Relaxed structures: BaTiO3

The amount of Cl in BaTiO3 was varied, by putting it in place of one O atom (next to 2 Ti) in cells of 30, 20 and 10 atoms. In each cell the atoms and the lattice relaxed.

Cl substituting for O (next to 2 Ti) in BaTiO3 (Amm2), 5.56% Cl, relaxed in PBEsol (VASP):
30
Lattice="4.2 -0.0012 -5.6079 4.2007 -0.01 5.6084 0.0119 -8.4028 2.8106" pbc="T T T"
Ba 4.2 -0.011 -5.566
O 4.302 -5.629 -2.867
Ba 4.218 -2.887 -2.829
Ti 2.339 -0.011 -2.826
O 4.199 -0.006 -2.829
Ti 6.06 -0.01 -2.831
O 2.17 -1.391 -1.435
O 6.197 -1.401 -1.433
Ba 4.195 -5.53 -0.021
Ti 2.243 -2.786 -0.02
O 4.11 -2.784 0.016
Ti 6.414 -2.78 -0.023
O 2.204 -7.012 1.374
O 6.249 -7.022 1.37
O 2.105 -4.205 1.374
O 6.304 -4.206 1.374
O 2.008 -1.4 1.378
O 6.361 -1.392 1.386
Ba 4.21 -8.402 2.717
Ti 1.969 -5.634 2.78
O 4.323 -5.64 2.823
Ti 6.196 -5.645 2.789
Ba 4.224 -2.957 2.781
Cl 4.2 -0.008 2.78
O 2.042 -7.023 4.187
O 6.413 -7.018 4.184
O 2.099 -4.216 4.172
O 6.314 -4.205 4.186
O 4.086 -2.781 5.543
Ba 4.186 -5.465 5.584

Cl substituting for O (next to 2 Ti) in BaTiO3 (Amm2), 8.33% Cl, spin-polarized, relaxed in PBEsol (VASP):
20
Lattice="4.2562 -5.6212 -0.0004 4.2562 5.6212 -0.0004 -4.2566 0 5.6213" pbc="T T T"
Ba 4.206 -5.615 0.068
O 2.206 -4.211 1.401
O 2.046 -1.39 1.407
O 2.046 1.404 1.407
O 2.206 4.224 1.401
Ba 4.206 -2.876 2.806
Ba -0.05 -2.731 2.806
Ti -1.896 0.007 2.807
O -0.006 0.007 2.805
Ti 1.891 0.007 2.809
Cl 4.258 0.007 2.805
O -2.049 -1.396 4.208
O 2.045 -1.39 4.2
O -2.049 1.41 4.208
O 2.045 1.403 4.2
Ba -0.05 0.007 5.544
O 0.108 -2.804 5.616
Ti 1.978 -2.806 5.618
O 0.108 2.817 5.616
Ti 1.978 2.819 5.618

Cl substituting for O (next to 2 Ti) in BaTiO3 (Amm2), 16.7% Cl, relaxed in PBEsol (VASP):
10
Lattice="-4.3304 -2.8416 2.8417 4.3304 -2.8416 2.8417 4.3304 2.8416 2.8417" pbc="T T T"
Cl 0 0 2.82
Ti 2.403 0 2.818
O -2.166 -1.421 4.24
O 2.166 -1.421 4.24
O 2.166 1.421 4.24
O 0 -2.842 5.66
Ti 1.928 -2.842 5.66
Ba 0 0 5.661
Ba 4.33 0 5.66
O 2.165 -1.421 7.081
